Relaxed structures: ZnSnN2

Films of ZnSnN2 with (11-20) faces were cut to different thicknesses. Each has the bulk's composition, and bare surfaces. The in-plane lattice was held at the bulk's, and all atoms relaxed.

ZnSnN2 (P-6m2), relaxed in PBE (GPAW):
{"group": "P-6m2", "cell": {"a": 3.667, "c": 4.524}, "sites": [["N", "1b", 0, 0, 0.5], ["N", "1e", "2/3", "1/3", 0], ["Sn", "1a", 0, 0, 0], ["Zn", "1f", "2/3", "1/3", 0.5]]}

The (11-20) surface of ZnSnN2 (P-6m2), 3.7 Å film, relaxed in PBE (GPAW):
8
Lattice="4.524 0 0 0 6.352 0 0 0 14.8376" pbc="T T F"
Sn 0 1.104 6.446
N 2.262 1.12 6.407
N 0 3.174 6.624
Zn 2.262 3.071 6.827
Zn 2.262 6.247 8.01
N 0 6.35 8.214
Sn 0 4.28 8.392
N 2.262 4.296 8.431

The (11-20) surface of ZnSnN2 (P-6m2), 5.5 Å film, relaxed in PBE (GPAW):
12
Lattice="4.524 0 0 0 6.352 0 0 0 16.6753" pbc="T T F"
Sn 0 1.086 6.459
N 2.262 1.073 6.509
N 0 3.177 6.518
Zn 2.262 3.089 6.687
N 0 0.014 8.338
Zn 2.262 0.025 8.338
Sn 0 4.216 8.338
N 2.262 4.304 8.338
Zn 2.262 3.089 9.988
Sn 0 1.086 10.216
N 2.262 1.073 10.166
N 0 3.177 10.157

The (11-20) surface of ZnSnN2 (P-6m2), 7.4 Å film, relaxed in PBE (GPAW):
16
Lattice="4.524 0 0 0 6.352 0 0 0 18.5129" pbc="T T F"
Sn 0 1.079 6.414
N 2.262 1.071 6.479
N 0 3.154 6.592
Zn 2.262 3.07 6.772
N 0 0.022 8.281
Zn 2.262 0.017 8.286
Sn 0 4.24 8.362
N 2.262 4.286 8.399
N 2.262 1.11 10.114
Sn 0 1.064 10.151
N 0 3.198 10.232
Zn 2.262 3.193 10.227
Zn 2.262 6.247 11.741
N 0 6.33 11.921
N 2.262 4.247 12.034
Sn 0 4.255 12.099
